Ru3Te5Se (Cm)

Ru3Te5Se was derived from IrTe2 (C2/m) by replacing 16.7% of the Te by Se in an ordered pattern, then replacing Ir by Ru.

Method
VASP relaxed the cell in PBE, with PBE PAW potentials (Se, Ru_pv, Te), a 450 eV cutoff, Gaussian smearing of 0.1 eV. A copy was also relaxed with the machine-learned potential PET-OMat-S.

Computing times, on virtual CPUs of a shared server
Method | k-points | One run
PBE (VASP) | 8×6×8 | 4.2 min on 2 CPUs
r2SCAN (VASP) | 8×6×8 | 2.7 min on 6 CPUs
PET-OMat-S | n/a | under 1 s on 1 CPU
One run is the wall time to compute the 9-atom cell from scratch, at fixed geometry with those k-points, plus any analysis of its bands, orbitals and charges, which differs between methods.

The density of states is a broadened average over interpolated bands, and can be 20% or more from the value at the Fermi level itself. The orbitals' densities at the program's own Fermi level add up to more than the PBE density of states. Two such values in three are over 10% too low, and some by half.

Structure
The crystal is monoclinic, Cm (No. 8), with a = 19.639 Å, b = 4.044 Å, c = 5.362 Å, β = 95.5°. Its sites are Se 2a (0.1206, 0, 0.327); Te 2a (0.8805, 0, 0.675), 2a (0.2019, 0, 0.806), 2a (0.4586, 0, 0.201), 2a (0.5434, 0, 0.790), 2a (0.7943, 0, 0.200); Ru 2a (0.0030, 0, 0.493), 2a (0.6583, 0, 0.066), 2a (0.3394, 0, 0.942).

Stability
At 0 K, PET-OMat-S finds no imaginary vibration in a supercell of 72 atoms.

Properties
Property | Method and value
Formation energy (eV/atom) | PBE gives −0.210, PET-OMat-S gives −0.225
Volume per atom (Å³) | PBE gives 23.55, PET-OMat-S gives 23.38
Bulk modulus (GPa) | PET-OMat-S gives 91
Density of states at E_F (states/eV per atom) | PBE gives 0.23

It has no band gap in PBE, and the states at the Fermi level are mainly Ru d and Te p. Local-orbital PBE in the program CP2K disagrees on the density of states at E_F, giving 0.44 states/eV per atom.